Crystal record: MgPd2Ag (P4/mmm)

This crystal was derived from MgPd2Zn (P4/mmm) by replacing Zn by Ag.

The geometry is from r2SCAN (our DFT code, 500 eV cutoff) under symmetry constraints. Values from the hybrid HSE06 (our DFT code) follow a separate relaxation.

Computing times, on virtual CPUs of a shared AMD EPYC server
Method | k-points | One run
r2SCAN (our DFT code) | 14×14×6 | 39 s on 1 CPU
r2SCAN+rVV10 (VASP) | 14×14×6 | not given
HSE12s (our DFT code) | 11×11×5 | 41 s on 4 CPUs
HSE06 (our DFT code) | 11×11×5 | 35 s on 4 CPUs
One run is the wall time to compute the 4-atom cell from scratch, at fixed geometry with those k-points, plus any analysis of its bands, orbitals and charges, which differs between methods.

The plasma energy is the unscreened one, from the bands' slopes on the Fermi surface, which was sampled on a fine grid of its own, and not on the k-mesh. It is not the plasmon's energy, which is shifted by transitions between bands. Among metals that have been measured, Drude fits to optical data mostly come within 10% of such values for simple and noble metals. They are up to about 40% lower for transition metals and their compounds, and lower still for strongly correlated ones. The mean over directions is a root mean square. The product ρλ of resistivity and mean free path follows from the Fermi surface alone, which was sampled on a fine grid of its own, and not on the k-mesh. It assumes one mean free path λ for all electrons, and gives neither ρ nor λ by itself. The smaller it is, the less resistivity a thin film's or wire's surfaces add. As a guide to real films it is rough: among metals that have been measured, fits to resistivity against thickness match it for some, and are larger for most, at times tenfold. The mean over directions is a harmonic one. HSE06 tends to make a metal's bands too wide and its moments too large, so a GGA is often nearer to measurement.

The crystal is tetragonal (P4/mmm). Its primitive cell in POSCAR format:
MgPd2Ag
1.0
3.0983 0 0
0 3.0983 0
0 0 6.582
Mg Ag Pd
1 1 2
Direct
0 0 0
0 0 0.5
0.5 0.5 0.235
0.5 0.5 0.765

At 0 K, PBEsol in our DFT code finds an imaginary vibration in a supercell of 128 atoms, which may only come from too few k-points.

Property | r2SCAN | HSE06
Formation energy (eV/atom) | −0.436 | −0.560
Volume per atom (Å³) | 15.80 | 15.97
Drude plasma energy (mean over directions), in eV | 6.18 | n/a
Resistivity times mean free path, ρλ (mean over directions), in 10⁻¹⁶ Ω m² | 13.8 | n/a

It has no band gap in r2SCAN. It has none in HSE12s or HSE06 either.